Crystal record: Pr11Ni4In9 (Cmmm)

The starting structure is Materials Project mp-862840.

Method
VASP relaxed the atoms and the lattice in PBE, with PBE PAW potentials (Ni_pv, In_d, Pr_3), a 520 eV cutoff, Gaussian smearing of 0.1 eV and 2×2×7 k-points along the computed cell's own vectors. The spins are collinear and spin–orbit coupling is left out, so no moment has an orbital part. An atom's moment is the part within a sphere round it, so the atoms' moments needn't add up to the cell's.

Computing times, on virtual CPUs of a shared server
Method | k-points | Work | Runs | Total CPU time
PBE (VASP) | 2×2×7 | 1 cell of 24 atoms, relaxed | 5 | 9.4 h
A total includes any relaxation, mostly from another method's geometry, and further runs for band edges, spin states, other properties or references, whose cells and meshes can differ.

The 4f electrons of Pr are frozen in the core, as in Pr³⁺, so no computed moment includes theirs. By Hund's rules the free ion has 3.2 μB, from spin and orbit together, and a crystal's field can lower that. The PBE formation energy is against the pure elements, each relaxed by the same method, and has no fitted corrections. In a test on known compounds, such values lay typically 0.05 eV per atom from measured enthalpies, and over 0.18 in one case of ten. It doesn't show whether the crystal is stable against other compounds.

Results
Net spin moment of the 24-atom cell, without the 4f electrons of Pr: PBE gives 0.00 μB
Formation energy: PBE gives −0.482 eV/atom
Volume: PBE gives 26.52 Å³ per atom

In PBE the state given has no atom with a moment of 0.1 μB or more, and no gap or one of under 0.1 eV. Its spins started with sizes of 1.5 μB on Ni. The crystal was first relaxed from a start with parallel spins, and two other patterns of signs were then tried at that geometry. Both ended with much the same moments as the first. An order that wasn't tried may lie lower. The relaxation kept the symmetry of the atoms and their starting spins. Any distortions of under 0.02 Å were then averaged out.

Structure
The crystal is orthorhombic (Cmmm). Its 24-atom cell in JSON:
{"lattice_angstrom": [[7.48, -11.2137, 0.0], [7.48, 11.2137, 0.0], [0.0, 0.0, 3.7942]], "species": ["Ni", "Ni", "Ni", "Ni", "In", "In", "In", "In", "In", "In", "In", "In", "In", "Pr", "Pr", "Pr", "Pr", "Pr", "Pr", "Pr", "Pr", "Pr", "Pr", "Pr"], "fractional": [[0.7461, 0.9483, 0.0], [0.2539, 0.0517, 0.0], [0.9483, 0.7461, 0.0], [0.0517, 0.2539, 0.0], [0.3379, 0.8675, 0.0], [0.6621, 0.1325, 0.0], [0.8675, 0.3379, 0.0], [0.1325, 0.6621, 0.0], [0.5806, 0.7203, 0.0], [0.4194, 0.2797, 0.0], [0.7203, 0.5806, 0.0], [0.2797, 0.4194, 0.0], [0.0, 0.0, 0.0], [0.5, 0.5, 0.5], [0.8126, 0.8126, 0.5], [0.1874, 0.1874, 0.5], [0.5779, 0.9165, 0.5], [0.4221, 0.0835, 0.5], [0.9165, 0.5779, 0.5], [0.0835, 0.4221, 0.5], [0.1257, 0.8743, 0.5], [0.8743, 0.1257, 0.5], [0.3385, 0.6615, 0.5], [0.6615, 0.3385, 0.5]]}

Spin moments in μB, without the 4f electrons of Pr, in the same order of atoms:
PBE: 0.00 0.00 0.00 0.00 0.00 0.00 0.00 0.00 0.00 0.00 0.00 0.00 0.00 0.00 0.00 0.00 0.00 0.00 0.00 0.00 0.00 0.00 0.00 0.00

Experiment
The measured lattice constant c is 3.7542 Å (Pustovoychenko et al., 2010), while PBE gives 3.794 Å. The measured lattice constant a is 14.791 Å (Pustovoychenko et al., 2010), while PBE gives 14.960 Å. The measured lattice constant b is 22.164 Å (Pustovoychenko et al., 2010), while PBE gives 22.427 Å.